BaCaMg4As4 (Cmme)

BaCaMg4As4 was modelled from BaMg2Sb2 (I4/mmm) by making a 2 + 2 superlattice of Ba and Ca (110) planes (on the ordered crystal's own axes), then replacing Sb by As.

How was it computed?
VASP relaxed the cell in HSE06, with PBE PAW potentials (Mg, Ca_sv, As, Ba_sv_GW), a 520 eV cutoff, Gaussian smearing of 0.1 eV, 25% exact exchange screened at 0.2 1/Å, and energies, forces and stresses corrected to twice the k-points along each axis by r2SCAN's change. A copy was also relaxed with r2SCAN (VASP).

Computing times, on virtual CPUs of a shared Intel Xeon server
Method | k-points | One run
HSE06 (VASP) | 2×2×1 | 4.8 min on 8 CPUs
r2SCAN (VASP) | 5×5×3 | 4.4 min on 8 CPUs
One run is the wall time to compute the 20-atom cell from scratch, at fixed geometry with those k-points, plus any analysis of its bands, orbitals and charges, which differs between methods. Semilocal runs correct the energies, forces and stresses of HSE06 (VASP) for a coarse k-mesh, and a single run's time leaves them out.

A machine-learned potential finds that this structure, once disturbed, distorts and gains at least 44 meV per atom. The HSE06 k-mesh is coarse, which can put its gap about 0.1 eV off.

What does the calculation predict?
Property | Method and value
Band gap (eV) | HSE06 gives 0.99, r2SCAN gives 0.86
Formation energy (eV/atom) | HSE06 gives −0.969, r2SCAN gives −1.013
Volume per atom (Å³) | HSE06 gives 24.48, r2SCAN gives 24.62
Harmonic-mean electron mass (m_e) | r2SCAN gives 0.284

In HSE06 the gap is indirect. PBEsol in the program VASP disagrees on the band gap, giving 0.26 eV.

What is known of its stability?
At 0 K, the machine-learned potential PET-MAD-S 1.6 finds it unstable, with imaginary vibration at the zone centre (down to 55i cm⁻¹).

Where are the atoms?
The crystal is orthorhombic (Cmme). Its primitive cell in fractional coordinates:
a, b, c = 6.018, 7.405, 12.026 Å; α, β, γ = 90°, 90°, 113.97°
Mg 0.5 0.5 0.125
Mg 0.5 0.5 0.625
Mg 0 0.5 0.3721
Mg 0 0.5 0.8779
Mg 0 0.5 0.125
Mg 0 0.5 0.625
Mg 0.5 0.5 0.3721
Mg 0.5 0.5 0.8779
As 0.3704 0.7408 0.0048
As 0.3658 0.7315 0.4961
As 0.8704 0.7408 0.2452
As 0.8658 0.7315 0.7539
As 0.6296 0.2592 0.0048
As 0.6342 0.2685 0.4961
As 0.1296 0.2592 0.2452
As 0.1342 0.2685 0.7539
Ca 0 0 0.0145
Ca 0.5 0 0.2355
Ba 0 0 0.4942
Ba 0.5 0 0.7558